Relaxed structures: Y2Ti2GeSi

One point defect at a time was put into Y2Ti2GeSi: Si vacancy; Ti vacancy; Ti-on-Y antisite (next to 1 Ge, 4 Si and 4 Ti). The perfect cell has 24 atoms. Its lattice was held, and the atoms relaxed.

A neutral Si vacancy in Y2Ti2GeSi (P4mm), 24-atom cell, relaxed in LDA (GPAW):
{"group": "I4mm", "cell": {"a": 7.918, "c": 14.968}, "sites": [["Ge", "8c", 0.2499, 0.2499, 0.6289], ["Si", "2a", 0, 0, 0.3698], ["Si", "4b", 0, 0.5, 0.3704], ["Ti", "8d", 0, 0.2488, 0.7511], ["Ti", "8d", 0, 0.2505, 0.2522], ["Y", "2a", 0, 0, 0.0785], ["Y", "2a", 0, 0, 0.5771], ["Y", "4b", 0, 0.5, 0.0752], ["Y", "8c", 0.2479, 0.2479, 0.4212]]}

A neutral Ti vacancy in Y2Ti2GeSi (P4mm), 24-atom cell, relaxed in LDA (GPAW):
{"group": "Imm2", "cell": {"a": 7.918, "b": 7.918, "c": 14.968}, "sites": [["Ge", "4d", 0, 0.2441, 0.3752], ["Ge", "4d", 0, 0.2449, 0.8836], ["Si", "4c", 0.2428, 0, 0.1236], ["Si", "4c", 0.2449, 0, 0.6148], ["Ti", "2a", 0, 0, 0.0051], ["Ti", "2a", 0, 0, 0.4983], ["Ti", "2b", 0, 0.5, 0.002], ["Ti", "8e", 0.2385, 0.261, 0.5014], ["Y", "4c", 0.2434, 0.5, 0.8269], ["Y", "4c", 0.2455, 0.5, 0.3271], ["Y", "4d", 0, 0.2547, 0.6713], ["Y", "4d", 0, 0.2568, 0.1711]]}

A neutral Ti-on-Y antisite (next to 1 Ge, 4 Si and 4 Ti) in Y2Ti2GeSi (P4mm), 24-atom cell, relaxed in LDA (GPAW):
{"group": "I4mm", "cell": {"a": 7.918, "c": 14.968}, "sites": [["Ge", "2a", 0, 0, 0.3745], ["Ge", "2a", 0, 0, 0.8834], ["Ge", "4b", 0, 0.5, 0.3803], ["Si", "8c", 0.2428, 0.2428, 0.6218], ["Ti", "2a", 0, 0, 0.6508], ["Ti", "8d", 0, 0.2449, 0.5025], ["Ti", "8d", 0, 0.2533, 0.0049], ["Y", "2a", 0, 0, 0.1704], ["Y", "4b", 0, 0.5, 0.1721], ["Y", "8c", 0.2457, 0.2457, 0.8249]]}
